Relaxed structures: HfAl3

The amount of Ta in HfAl3 was varied, by putting it in place of one Hf atom in cells of 40 and 16 atoms. In each cell the atoms and the lattice relaxed.

HfAl3 (I4/mmm), relaxed in PBEsol (GPAW):
{"group": "I4/mmm", "cell": {"a": 3.973, "c": 17.074}, "sites": [["Al", "4c", 0, 0.5, 0], ["Al", "4d", 0, 0.5, 0.25], ["Al", "4e", 0, 0, 0.3752], ["Hf", "4e", 0, 0, 0.1195]]}

Ta substituting for Hf in HfAl3 (I4/mmm), 10% Ta, relaxed in PBEsol (GPAW):
{"group": "I4", "cell": {"a": 8.866, "c": 17.015}, "sites": [["Al", "2a", 0, 0, 0.5756], ["Al", "2a", 0, 0, 0.8249], ["Al", "4b", 0, 0.5, 0.2], ["Al", "4b", 0, 0.5, 0.4496], ["Al", "8c", 0.0988, 0.8017, 0.2009], ["Al", "8c", 0.099, 0.8015, 0.4494], ["Al", "8c", 0.0994, 0.297, 0.3253], ["Al", "8c", 0.0999, 0.2999, 0.0753], ["Al", "8c", 0.1007, 0.8, 0.9496], ["Al", "8c", 0.1008, 0.7994, 0.7], ["Hf", "2a", 0, 0, 0.0793], ["Hf", "8c", 0.0991, 0.3005, 0.8195], ["Hf", "8c", 0.0999, 0.3001, 0.5801], ["Ta", "2a", 0, 0, 0.32]]}

Ta substituting for Hf in HfAl3 (I4/mmm), 25% Ta, relaxed in PBEsol (GPAW):
16
Lattice="1.7453 -5.3027 0 0 0 -5.5834 8.0597 2.6527 2.7917" pbc="T T T"
Al 1.321 -3.964 -4.177
Al 5.319 -2.651 -4.179
Al 0.454 -1.329 -4.177
Al 4.45 -0.011 -4.179
Ta 2.81 -2.014 -2.792
Al 6.938 -0.655 -2.792
Al 2.017 0.664 -2.792
Hf 6.113 2.012 -2.792
Al 1.321 -3.964 -1.407
Al 5.319 -2.651 -1.405
Al 0.454 -1.329 -1.407
Al 4.45 -0.011 -1.405
Al 2.892 -1.987 0
Hf 6.977 -0.642 0
Hf 1.931 0.635 0
Al 6.065 1.996 0
